Relaxed structures: La2PdO2

Films of La2PdO2 were cut with (100) or (101) faces. Each has the bulk's composition, and bare surfaces. Indices refer to the conventional cell of the ordered crystal (I4/mmm). The in-plane lattice was held at the bulk's, and all atoms relaxed.

The (100) surface of La2PdO2 (I4/mmm), 9.9 Å film, relaxed in r2SCAN:
25
Lattice="3.9987 0 0 0 12.925 0 0 0 20.8964" pbc="T T F"
O 0 3.094 6.37
O 0 9.831 6.37
La 1.999 2.011 6.452
La 1.999 10.914 6.452
Pd 1.999 6.462 7.78
Pd 0 0 8.161
O 1.999 3.073 8.424
La 0 4.344 8.425
La 0 8.581 8.425
O 1.999 9.852 8.424
La 1.999 1.861 10.448
O 0 3.123 10.448
Pd 1.999 6.462 10.448
O 0 9.802 10.448
La 1.999 11.064 10.448
O 1.999 3.073 12.472
La 0 4.344 12.471
La 0 8.581 12.471
O 1.999 9.852 12.472
Pd 0 0 12.735
Pd 1.999 6.462 13.117
La 1.999 2.011 14.445
La 1.999 10.914 14.445
O 0 3.094 14.526
O 0 9.831 14.526

The (100) surface of La2PdO2 (I4/mmm), 9.9 Å film, relaxed in PBEsol:
25
Lattice="3.9477 0 0 0 12.7569 0 0 0 20.8964" pbc="T T F"
O 0 3.05 6.403
O 0 9.707 6.403
La 1.974 1.962 6.494
La 1.974 10.795 6.494
Pd 1.974 6.378 7.802
Pd 0 0 8.205
O 1.974 3.019 8.444
La 0 4.292 8.448
La 0 8.465 8.448
O 1.974 9.738 8.444
La 1.974 1.813 10.448
O 0 3.078 10.448
Pd 1.974 6.378 10.448
O 0 9.679 10.448
La 1.974 10.944 10.448
La 0 4.292 12.449
La 0 8.465 12.449
O 1.974 3.019 12.452
O 1.974 9.738 12.452
Pd 0 0 12.692
Pd 1.974 6.378 13.094
La 1.974 1.962 14.402
La 1.974 10.795 14.402
O 0 3.05 14.494
O 0 9.707 14.494

The (100) surface of La2PdO2 (I4/mmm), 9.9 Å film, relaxed in r2SCAN+D3(BJ)-ATM:
25
Lattice="3.9845 0 0 0 12.8473 0 0 0 20.8964" pbc="T T F"
O 0 3.084 6.37
O 0 9.763 6.37
La 1.992 1.997 6.453
La 1.992 10.85 6.453
Pd 1.992 6.424 7.776
Pd 0 0 8.195
O 1.992 3.047 8.427
La 0 4.322 8.434
La 0 8.525 8.434
O 1.992 9.8 8.427
La 1.992 1.834 10.448
O 0 3.102 10.448
Pd 1.992 6.424 10.448
O 0 9.745 10.448
La 1.992 11.013 10.448
O 1.992 3.047 12.469
La 0 4.322 12.463
La 0 8.525 12.463
O 1.992 9.8 12.469
Pd 0 0 12.701
Pd 1.992 6.424 13.121
La 1.992 1.997 14.443
La 1.992 10.85 14.443
O 0 3.084 14.526
O 0 9.763 14.526

The (101) surface of La2PdO2 (I4/mmm), 11.3 Å film, relaxed in r2SCAN:
15
Lattice="7.054 0.0018 0 -1.1344 3.8344 0 0 0 23.1706" pbc="T T F"
O 0.647 0.191 6.495
La 6.097 1.804 6.748
La 2.119 0.627 8.452
O 0.35 2.189 8.5
Pd 3.791 3.207 8.816
O 1.073 0.317 10.526
La 6.245 1.848 10.607
Pd 3.649 3.164 11.585
La 2.187 0.647 12.564
O 0.305 2.175 12.645
Pd 3.506 3.122 14.355
O 1.028 0.304 14.67
La 6.313 1.868 14.718
La 2.335 0.691 16.423
O 0.731 2.301 16.675

The (101) surface of La2PdO2 (I4/mmm), 11.3 Å film, relaxed in PBEsol:
15
Lattice="6.9625 0.0014 0 -1.1199 3.7855 0 0 0 23.1706" pbc="T T F"
O 0.666 0.197 6.542
La 6.028 1.783 6.794
La 2.119 0.627 8.492
O 0.365 2.166 8.529
Pd 3.774 3.175 8.839
O 1.067 0.316 10.534
La 6.159 1.822 10.608
Pd 3.601 3.124 11.585
La 2.163 0.64 12.563
O 0.293 2.145 12.637
Pd 3.429 3.073 14.332
O 0.995 0.294 14.641
La 6.203 1.835 14.678
La 2.295 0.679 16.377
O 0.694 2.264 16.628

The (101) surface of La2PdO2 (I4/mmm), 11.3 Å film, relaxed in r2SCAN+D3(BJ)-ATM:
15
Lattice="7.0144 -0.0025 0 -1.1303 3.8208 0 0 0 23.1706" pbc="T T F"
O 0.653 0.193 6.492
La 6.061 1.793 6.748
La 2.117 0.626 8.458
O 0.347 2.18 8.502
Pd 3.772 3.194 8.82
O 1.071 0.317 10.526
La 6.206 1.836 10.606
Pd 3.626 3.15 11.585
La 2.177 0.644 12.565
O 0.297 2.166 12.644
Pd 3.48 3.107 14.351
O 1.022 0.302 14.668
La 6.266 1.854 14.713
La 2.322 0.687 16.423
O 0.715 2.289 16.679
